Crystal record: PbSrOSe (P4/mmm)

PbSrOSe was built from BaSrOS (P4/mmm; itself made from SrO by substitution) by replacing S by Se, then replacing Ba by Pb.

Method
We optimised the atoms and lattice with plane-wave PBE in GPAW, keeping the symmetry. We then ran the hybrid HSEsol (VASP) on the result. For comparison we relaxed it with the machine-learned potential MACE-MPA-0 and PBEsol (VASP).

Computing times, on virtual CPUs of a shared server
Method | k-points | One run
PBE (GPAW) | 7×7×4 | 49 s on 2 CPUs
PBEsol (VASP) | 7×7×4 | not given
HSEsol (VASP) | 4×4×3 | not given
MACE-MPA-0 | n/a | 1 s on 1 CPU
One run is the wall time to compute the 4-atom cell from scratch, at fixed geometry with those k-points, plus any analysis of its bands, orbitals and charges, which differs between methods.

A machine-learned potential finds that this structure, once disturbed, distorts and gains at least 263 meV per atom. The HSEsol k-mesh misses a band edge, which was reached by a step of 0.59 eV along the PBE bands. Spin-orbit coupling is left out of the properties listed below, though the crystal holds Pb.

Structure
The crystal is tetragonal (P4/mmm). Its primitive cell in POSCAR format:
PbSrOSe
1.0
4.1703 0 0
0 4.1703 0
0 0 5.828
O Se Sr Pb
1 1 1 1
Direct
0 0 0
0.5 0.5 0.5
0 0 0.5
0.5 0.5 0

Sr has 2 O at 2.91 and 4 Se at 2.95 Å.

Properties
Band gap (eV): PBE gives 0.32, HSEsol gives 0.96, PBEsol gives 0.16
Formation energy (eV/atom): PBE gives −1.233, MACE-MPA-0 gives −1.361, PBEsol gives −1.266
Volume per atom (Å³): PBE gives 25.34, MACE-MPA-0 gives 25.42, PBEsol gives 24.07
Bulk modulus (GPa): PBE gives 53, MACE-MPA-0 gives 49, PBEsol gives 60
Harmonic-mean electron mass (m_e): PBE gives 0.171
Harmonic-mean hole mass (m_e): PBE gives 0.15

In PBE the gap is direct; the valence edge is mainly O p, Pb s and Se p; the conduction edge is mainly Pb p. mBJ in the program VASP has no result, as it failed a test of convergence.

Stability
At 0 K, PBE finds it unstable, with imaginary vibration at the zone centre (down to 197i cm⁻¹).